Sc2Hf3C4N (R3m)

The starting structure is that of HfC (Fm-3m), with 2/5 of the Hf replaced by Sc and 1/5 of the C replaced by N in one ordered arrangement.

Structure relaxed by PBEsol in the program VASP. Relaxed separately: the machine-learned potential MACE-MPA-0.

Computing times, on virtual CPUs of a shared server
Method | k-points | One run
PBEsol (VASP) | 12×12×12 | 3.5 min on 12 CPUs
MACE-MPA-0 | n/a | under 1 s on 1 CPU
One run is the wall time to compute the 10-atom cell from scratch, at fixed geometry with those k-points, plus any analysis of its bands, orbitals and charges, which differs between methods.

The density of states is a broadened average over interpolated bands, and can be 20% or more from the value at the Fermi level itself. The formation energy's elemental references include diamond-cubic C.

data_Sc2Hf3C4N
_symmetry_space_group_name_H-M 'R3m'
_symmetry_Int_Tables_number 160
_cell_length_a 3.24
_cell_length_b 3.24
_cell_length_c 39.894
_cell_angle_alpha 90
_cell_angle_beta 90
_cell_angle_gamma 120
loop_
_atom_site_label
_atom_site_fract_x
_atom_site_fract_y
_atom_site_fract_z
C1 0 0 0.2986
C2 0 0 0.5002
C3 0 0 0.1011
C4 0 0 0.6985
N1 0 0 0.9011
Sc1 0 0 0.2007
Sc2 0 0 0.3996
Hf1 0 0 0.9999
Hf2 0 0 0.5997
Hf3 0 0 0.8007

At 0 K, MACE-MPA-0 finds no imaginary vibration in a supercell of 40 atoms.

Property | Method and value
Formation energy (eV/atom) | PBEsol gives −1.052, MACE-MPA-0 gives −1.035
Volume per atom (Å³) | PBEsol gives 12.09, MACE-MPA-0 gives 12.56
Bulk modulus (GPa) | MACE-MPA-0 gives 216
Density of states at E_F (states/eV per atom) | PBEsol gives 0.26

It has no band gap in PBEsol.